Triclinic MnCr2Se4 from first principles

The starting structure is Materials Project mp-1025180.

How was it computed?
PBEsol: plane-wave DFT (our DFT code), gave the structure
HSE06: hybrid DFT (VASP), at the PBEsol geometry
SCAN+rVV10: meta-GGA DFT (VASP), at the PBEsol geometry

Computing times, on virtual CPUs of a shared AMD EPYC server
Method | k-points | One run
PBEsol (our DFT code) | 4×4×4 | 75 s on 2 CPUs
r2SCAN (our DFT code) | 4×4×4 | 1.8 min on 2 CPUs
SCAN+rVV10 (VASP) | 4×4×4 | not given
HSE06 (VASP) | 3×2×2 | not given
HISS (our DFT code) | 3×3×3 | 77 s on 4 CPUs
PBEsol+DMFT (w2dynamics) | 10×6×6 | not given
One run is the wall time to compute the 14-atom cell from scratch, at fixed geometry with those k-points, plus any analysis of its bands, orbitals and charges, which differs between methods. Semilocal runs correct the energies, forces and stresses of HISS (our DFT code) for a coarse k-mesh, and a single run's time leaves them out. DMFT's k-points and times are for primitive cells, which can have fewer atoms, and one run covers its bands and all the iterations of its loop.

The formation energy's elemental references include antiferromagnetic fcc Mn. SCAN+rVV10 is the meta-GGA SCAN with nonlocal correlation for dispersion forces. SCAN+rVV10 typically makes a semiconductor's gap 0.8 eV too narrow. Bulk MnCr2Se4 was computed with one antiparallel order, which can lower its symmetry. At its relaxed geometry under PBEsol, the parallel order ends about 100 meV per magnetic atom higher, and no other order was tried.

What does the calculation predict?
Property | Method and value
Band gap (eV) | PBEsol gives 0.08, HSE06 gives 1.20, SCAN+rVV10 gives 0.71
Formation energy (eV/atom) | PBEsol gives −0.463
Volume per atom (Å³) | PBEsol gives 18.48
Bulk modulus (GPa) | PBEsol gives 57
Harmonic-mean electron mass (m_e) | SCAN+rVV10 gives 0.821
Shear modulus (GPa) | PBEsol gives 36
Debye temperature from elasticity (K) | PBEsol gives 303

Dynamical mean-field theory (PBEsol+DMFT in w2dynamics; U = 4.5 eV and J = 0.7 eV on Cr d; U = 6 eV and J = 0.76 eV on Mn d; a static U of 3 eV on Se p) describes the paramagnet at 600 K. Such results depend on U and J, and a gap is typically 0.6 eV off. The paramagnet is an insulator, whose states are 53% Cr and Mn d just below the gap and 65% just above. It has a gap of about 0.4 eV and unscreened d moments of up to 4.6 μB.

What is known of its stability?
At 0 K, PBEsol finds no imaginary vibration at the zone centre. r2SCAN in our DFT code and the hybrid HISS in our DFT code relax the crystal into a higher symmetry, or very nearly so.

Where are the atoms?
data_MnCr2Se4
_symmetry_space_group_name_H-M 'P-1'
_symmetry_Int_Tables_number 2
_cell_length_a 3.572
_cell_length_b 6.234
_cell_length_c 6.783
_cell_angle_alpha 116.16
_cell_angle_beta 105.14
_cell_angle_gamma 90.93
loop_
_atom_site_label
_atom_site_fract_x
_atom_site_fract_y
_atom_site_fract_z
Cr1 0.2693 0.2774 0.5069
Mn1 0 0 0
Se1 0.1021 0.4584 0.2426
Se2 0.3611 0.0298 0.7265